MgCd5S4Te2 (Cm)

The starting structure is that of CdS (P6_3mc), with 1/6 of the Cd replaced by Mg and 1/3 of the S replaced by Te in one ordered arrangement.

Method
We optimised the atoms and lattice with plane-wave HSE06 in our DFT code, keeping the symmetry. For comparison we relaxed it with r2SCAN (our DFT code) and the machine-learned potential SevenNet-0.

Computing times, on virtual CPUs of a shared AMD EPYC server
Method | k-points | One run
HSE06 (our DFT code) | 4×4×2 | 2.2 min on 2 CPUs
r2SCAN (our DFT code) | 6×6×3 | 3.4 min on 1 CPU
LAK (VASP) | 6×6×3 | not given
mBEEF (VASP) | 6×6×3 | not given
DD-RSH-CAM (VASP) | 4×4×2 | not given
SevenNet-0 | n/a | under 1 s on 1 CPU
One run is the wall time to compute the 12-atom cell from scratch, at fixed geometry with those k-points, plus any analysis of its bands, orbitals and charges, which differs between methods. One run of DD-RSH-CAM (VASP) leaves out the run for its permittivity. Semilocal runs correct the energies, forces and stresses of HSE06 (our DFT code) for a coarse k-mesh, and a single run's time leaves them out.

Spin-orbit coupling is left out of the properties listed below, though the crystal holds Te. The formation energy's elemental references include the S8 molecule. The HSE06 k-mesh is coarse, which can put its gap about 0.05 eV off.

Properties
Property | HSE06 | r2SCAN | SevenNet-0
Band gap (eV) | 1.67 | 1.27 | n/a
Formation energy (eV/atom) | −0.799 | −0.824 | −0.668
Volume per atom (Å³) | 28.08 | 28.00 | 28.74
Bulk modulus (GPa) | n/a | n/a | 43
Harmonic-mean electron mass (m_e) | n/a | 0.154 | n/a
Shear modulus (GPa) | n/a | n/a | 12

PBEsol in the program GPAW disagrees on the band gap, giving 0.70 eV. PBEsol in our DFT code disagrees on the band gap, giving 0.78 eV.

Stability
At 0 K, HSE06 finds no imaginary vibration at the zone centre.

Structure
The crystal is monoclinic (Cm). Its primitive cell in extended XYZ format, in Å:
12
Lattice="0 -4.3046 0 -7.9485 2.1523 0.0075 2.6896 0 -9.8498" pbc="T T T"
Mg -0.858 -2.152 -1.222
S -1.971 0 -1.777
S -1.632 -2.152 -8.872
S -3.572 -2.152 -5.068
S -0.105 0 -5.579
Cd -4.18 0 -0.435
Cd 0.06 -2.152 -6.953
Cd -3.848 -2.152 -7.621
Cd -5.948 -2.152 -4.092
Cd -2.361 0 -4.318
Te -6.251 0 -2.34
Te -5.458 0 -8.352

Mg has 2 S at 2.49 and 2 Te at 2.79 Å.